Relaxed structures: TeSe5

Hydrostatic pressure was applied to TeSe5. The atoms and the lattice relaxed at each pressure.

TeSe5 (C2), relaxed in PBE (VASP) (doubtful):
{"group": "C2", "cell": {"a": 7.835, "b": 4.376, "c": 10.423, "beta": 91.12}, "sites": [["Se", "2a", 0, 0.2124, 0], ["Se", "4c", 0.1106, 0.8788, 0.8384], ["Se", "4c", 0.1136, 0.8825, 0.326], ["Te", "2b", 0, 0.2649, 0.5]]}

TeSe5 (C2), at 1.5 GPa, relaxed in PBE (VASP):
{"group": "C2", "cell": {"a": 7.289, "b": 4.161, "c": 10.525, "beta": 90.74}, "sites": [["Se", "2a", 0, 0.2261, 0], ["Se", "4c", 0.1196, 0.8686, 0.8391], ["Se", "4c", 0.1233, 0.8766, 0.3251], ["Te", "2b", 0, 0.2834, 0.5]]}

TeSe5 (C2), at 3 GPa, relaxed in PBE (VASP):
{"group": "C2", "cell": {"a": 7.058, "b": 4.046, "c": 10.568, "beta": 90.65}, "sites": [["Se", "2a", 0, 0.2352, 0], ["Se", "4c", 0.1242, 0.8627, 0.8399], ["Se", "4c", 0.1281, 0.8735, 0.3245], ["Te", "2b", 0, 0.2925, 0.5]]}

TeSe5 (C2), at 4.5 GPa, relaxed in PBE (VASP):
{"group": "C2", "cell": {"a": 6.907, "b": 3.966, "c": 10.586, "beta": 90.58}, "sites": [["Se", "2a", 0, 0.2426, 0], ["Se", "4c", 0.1275, 0.8583, 0.8404], ["Se", "4c", 0.1313, 0.8711, 0.3239], ["Te", "2b", 0, 0.2985, 0.5]]}
